Relaxed structures: La2AsTe

In La2AsTe, every As atom was replaced by P or Sb. Each began in the structure of La2AsTe, and the atoms and the lattice relaxed within its symmetry.

La2AsTe (R-3m), relaxed in LDA (VASP):
{"group": "R-3m", "cell": {"a": 4.353, "c": 21.892}, "sites": [["As", "3a", 0, 0, 0], ["La", "6c", 0, 0, 0.2583], ["Te", "3b", 0, 0, 0.5]]}

La2AsTe (R-3m), relaxed in SG4 (VASP):
{"group": "R-3m", "cell": {"a": 4.371, "c": 21.997}, "sites": [["As", "3a", 0, 0, 0], ["La", "6c", 0, 0, 0.2583], ["Te", "3b", 0, 0, 0.5]]}

La2PTe (R-3m), relaxed in SG4 (VASP):
{"group": "R-3m", "cell": {"a": 4.29, "c": 22.046}, "sites": [["La", "6c", 0, 0, 0.2608], ["P", "3a", 0, 0, 0], ["Te", "3b", 0, 0, 0.5]]}

La2PTe (R-3m), relaxed in r2SCAN+SOC (our DFT code):
{"group": "R-3m", "cell": {"a": 4.373, "c": 22.392}, "sites": [["La", "6c", 0, 0, 0.2613], ["P", "3a", 0, 0, 0], ["Te", "3b", 0, 0, 0.5]]}

La2PTe (R-3m), relaxed in LDA (CP2K):
{"group": "R-3m", "cell": {"a": 4.288, "c": 22.022}, "sites": [["La", "6c", 0, 0, 0.261], ["P", "3a", 0, 0, 0], ["Te", "3b", 0, 0, 0.5]]}

La2SbTe (R-3m), relaxed in PBEsol (our DFT code):
{"group": "R-3m", "cell": {"a": 4.549, "c": 22.214}, "sites": [["La", "6c", 0, 0, 0.2522], ["Sb", "3a", 0, 0, 0], ["Te", "3b", 0, 0, 0.5]]}

La2SbTe (R-3m), relaxed in LDA (VASP):
{"group": "R-3m", "cell": {"a": 4.519, "c": 22.06}, "sites": [["La", "6c", 0, 0, 0.2521], ["Sb", "3a", 0, 0, 0], ["Te", "3b", 0, 0, 0.5]]}

La2SbTe (R-3m), relaxed in SG4 (VASP):
{"group": "R-3m", "cell": {"a": 4.539, "c": 22.148}, "sites": [["La", "6c", 0, 0, 0.2521], ["Sb", "3a", 0, 0, 0], ["Te", "3b", 0, 0, 0.5]]}

La2SbTe (R-3m), relaxed in r2SCAN+SOC (our DFT code):
{"group": "R-3m", "cell": {"a": 4.618, "c": 22.633}, "sites": [["La", "6c", 0, 0, 0.253], ["Sb", "3a", 0, 0, 0], ["Te", "3b", 0, 0, 0.5]]}

La2SbTe (R-3m), relaxed in HSE06 (our DFT code):
{"group": "R-3m", "cell": {"a": 4.595, "c": 22.516}, "sites": [["La", "6c", 0, 0, 0.2531], ["Sb", "3a", 0, 0, 0], ["Te", "3b", 0, 0, 0.5]]}

La2PTe (R-3m), held on the lattice of La2AsTe, relaxed in r2SCAN (our DFT code):
{"group": "R-3m", "cell": {"a": 4.447, "c": 22.39}, "sites": [["La", "6c", 0, 0, 0.2614], ["P", "3a", 0, 0, 0], ["Te", "3b", 0, 0, 0.5]]}

La2PTe (R-3m), held on the lattice of La2AsTe, relaxed in PBEsol (our DFT code):
{"group": "R-3m", "cell": {"a": 4.381, "c": 22.038}, "sites": [["La", "6c", 0, 0, 0.261], ["P", "3a", 0, 0, 0], ["Te", "3b", 0, 0, 0.5]]}

La2PTe (R-3m), held on the lattice of La2AsTe, relaxed in SG4 (VASP):
{"group": "R-3m", "cell": {"a": 4.371, "c": 21.998}, "sites": [["La", "6c", 0, 0, 0.261], ["P", "3a", 0, 0, 0], ["Te", "3b", 0, 0, 0.5]]}

La2PTe (R-3m), held on the lattice of La2AsTe, relaxed in r2SCAN+SOC (our DFT code):
{"group": "R-3m", "cell": {"a": 4.447, "c": 22.399}, "sites": [["La", "6c", 0, 0, 0.2615], ["P", "3a", 0, 0, 0], ["Te", "3b", 0, 0, 0.5]]}

La2PTe (R-3m), held on the lattice of La2AsTe, relaxed in HSE06 (our DFT code):
{"group": "R-3m", "cell": {"a": 4.428, "c": 22.285}, "sites": [["La", "6c", 0, 0, 0.2614], ["P", "3a", 0, 0, 0], ["Te", "3b", 0, 0, 0.5]]}

La2PTe (R-3m), held on the lattice of La2AsTe, relaxed in LDA (CP2K):
{"group": "R-3m", "cell": {"a": 4.358, "c": 22.01}, "sites": [["La", "6c", 0, 0, 0.2611], ["P", "3a", 0, 0, 0], ["Te", "3b", 0, 0, 0.5]]}
